Relaxed structures: Ni2AgSn

Biaxial strain was applied to Ni2AgSn in the (110) plane. Positive strain is tensile. The atoms and the rest of the lattice relaxed, so that the only stress is the imposed one.

Ni2AgSn (Fm-3m), +1.2% biaxial strain in the (110) plane, relaxed in PBEsol (VASP):
{"group": "Immm", "cell": {"a": 4.256, "b": 4.356, "c": 6.16}, "sites": [["Ag", "2a", 0, 0, 0], ["Ni", "4j", 0, 0.5, 0.2484], ["Sn", "2c", 0, 0, 0.5]]}

Ni2AgSn (Fm-3m), +2.4% biaxial strain in the (110) plane, relaxed in PBEsol (VASP):
{"group": "Immm", "cell": {"a": 4.209, "b": 4.408, "c": 6.233}, "sites": [["Ag", "2a", 0, 0, 0], ["Ni", "4j", 0, 0.5, 0.2467], ["Sn", "2c", 0, 0, 0.5]]}

Ni2AgSn (Fm-3m), +3.6% biaxial strain in the (110) plane, relaxed in PBEsol (VASP):
{"group": "Immm", "cell": {"a": 4.163, "b": 4.459, "c": 6.306}, "sites": [["Ag", "2a", 0, 0, 0], ["Ni", "4j", 0, 0.5, 0.245], ["Sn", "2c", 0, 0, 0.5]]}

Ni2AgSn (Fm-3m), +3.6% biaxial strain in the (110) plane, other dimensions held, relaxed in PBEsol (VASP):
{"group": "Immm", "cell": {"a": 4.304, "b": 4.459, "c": 6.306}, "sites": [["Ag", "2a", 0, 0, 0], ["Ni", "4j", 0, 0.5, 0.2465], ["Sn", "2c", 0, 0, 0.5]]}
